Relaxed structures: K2AlF6

Hydrostatic pressure was applied to K2AlF6. The atoms and the lattice relaxed at each pressure.

K2AlF6 (P-3m1), relaxed in r2SCAN (VASP):
{"group": "P-3m1", "cell": {"a": 5.585, "c": 4.534}, "sites": [["Al", "1a", 0, 0, 0], ["F", "6i", 0.1541, 0.3082, 0.7778], ["K", "2d", "1/3", "2/3", 0.3008]]}

K2AlF6 (P-3m1), relaxed in OFR2 (VASP):
{"group": "P-3m1", "cell": {"a": 5.564, "c": 4.504}, "sites": [["Al", "1a", 0, 0, 0], ["F", "6i", 0.1553, 0.3106, 0.7762], ["K", "2d", "1/3", "2/3", 0.2983]]}

K2AlF6 (P-3m1), relaxed in WC (SIESTA):
{"group": "P-3m1", "cell": {"a": 5.622, "c": 4.568}, "sites": [["Al", "1a", 0, 0, 0], ["F", "6i", 0.1554, 0.3107, 0.778], ["K", "2d", "1/3", "2/3", 0.2876]]}

K2AlF6 (P-3m1), at 5 GPa, relaxed in r2SCAN (VASP):
{"group": "P-3m1", "cell": {"a": 5.439, "c": 4.31}, "sites": [["Al", "1a", 0, 0, 0], ["F", "6i", 0.1579, 0.3157, 0.7698], ["K", "2d", "1/3", "2/3", 0.2903]]}

K2AlF6 (P-3m1), at 5 GPa, relaxed in PBEsol (GPAW):
{"group": "P-3m1", "cell": {"a": 5.449, "c": 4.307}, "sites": [["Al", "1a", 0, 0, 0], ["F", "6i", 0.1591, 0.3183, 0.7683], ["K", "2d", "1/3", "2/3", 0.288]]}

K2AlF6 (P-3m1), at 5 GPa, relaxed in OFR2 (VASP):
{"group": "P-3m1", "cell": {"a": 5.424, "c": 4.276}, "sites": [["Al", "1a", 0, 0, 0], ["F", "6i", 0.1589, 0.3178, 0.7678], ["K", "2d", "1/3", "2/3", 0.2875]]}

K2AlF6 (P-3m1), at 5 GPa, relaxed in WC (SIESTA):
{"group": "P-3m1", "cell": {"a": 5.458, "c": 4.298}, "sites": [["Al", "1a", 0, 0, 0], ["F", "6i", 0.1594, 0.3188, 0.7676], ["K", "2d", "1/3", "2/3", 0.283]]}

K2AlF6 (P-3m1), at 10 GPa, relaxed in r2SCAN (VASP):
{"group": "P-3m1", "cell": {"a": 5.345, "c": 4.179}, "sites": [["Al", "1a", 0, 0, 0], ["F", "6i", 0.16, 0.32, 0.7646], ["K", "2d", "1/3", "2/3", 0.2827]]}

K2AlF6 (P-3m1), at 10 GPa, relaxed in PBEsol (GPAW):
{"group": "P-3m1", "cell": {"a": 5.346, "c": 4.167}, "sites": [["Al", "1a", 0, 0, 0], ["F", "6i", 0.1615, 0.323, 0.7626], ["K", "2d", "1/3", "2/3", 0.28]]}

K2AlF6 (P-3m1), at 10 GPa, relaxed in OFR2 (VASP):
{"group": "P-3m1", "cell": {"a": 5.327, "c": 4.151}, "sites": [["Al", "1a", 0, 0, 0], ["F", "6i", 0.161, 0.3221, 0.7628], ["K", "2d", "1/3", "2/3", 0.2802]]}

K2AlF6 (P-3m1), at 10 GPa, relaxed in WC (SIESTA):
{"group": "P-3m1", "cell": {"a": 5.354, "c": 4.164}, "sites": [["Al", "1a", 0, 0, 0], ["F", "6i", 0.1615, 0.323, 0.7621], ["K", "2d", "1/3", "2/3", 0.2771]]}

K2AlF6 (P-3m1), at 15 GPa, relaxed in r2SCAN (VASP):
{"group": "P-3m1", "cell": {"a": 5.266, "c": 4.095}, "sites": [["Al", "1a", 0, 0, 0], ["F", "6i", 0.1616, 0.3232, 0.7611], ["K", "2d", "1/3", "2/3", 0.2777]]}

K2AlF6 (P-3m1), at 15 GPa, relaxed in OFR2 (VASP):
{"group": "P-3m1", "cell": {"a": 5.246, "c": 4.072}, "sites": [["Al", "1a", 0, 0, 0], ["F", "6i", 0.1626, 0.3252, 0.7593], ["K", "2d", "1/3", "2/3", 0.2754]]}

K2AlF6 (P-3m1), at 15 GPa, relaxed in WC (SIESTA):
{"group": "P-3m1", "cell": {"a": 5.27, "c": 4.079}, "sites": [["Al", "1a", 0, 0, 0], ["F", "6i", 0.1631, 0.3262, 0.7585], ["K", "2d", "1/3", "2/3", 0.2731]]}

K2AlF6 (P-3m1), at 20 GPa, relaxed in r2SCAN (VASP):
{"group": "P-3m1", "cell": {"a": 5.2, "c": 4.035}, "sites": [["Al", "1a", 0, 0, 0], ["F", "6i", 0.1628, 0.3256, 0.7584], ["K", "2d", "1/3", "2/3", 0.274]]}

K2AlF6 (P-3m1), at 20 GPa, relaxed in PBEsol (GPAW):
{"group": "P-3m1", "cell": {"a": 5.192, "c": 4.02}, "sites": [["Al", "1a", 0, 0, 0], ["F", "6i", 0.1645, 0.329, 0.7561], ["K", "2d", "1/3", "2/3", 0.2711]]}

K2AlF6 (P-3m1), at 20 GPa, relaxed in OFR2 (VASP):
{"group": "P-3m1", "cell": {"a": 5.179, "c": 4.015}, "sites": [["Al", "1a", 0, 0, 0], ["F", "6i", 0.1638, 0.3277, 0.7567], ["K", "2d", "1/3", "2/3", 0.2718]]}

K2AlF6 (P-3m1), at 20 GPa, relaxed in WC (SIESTA):
{"group": "P-3m1", "cell": {"a": 5.199, "c": 4.015}, "sites": [["Al", "1a", 0, 0, 0], ["F", "6i", 0.1644, 0.3288, 0.7556], ["K", "2d", "1/3", "2/3", 0.2696]]}
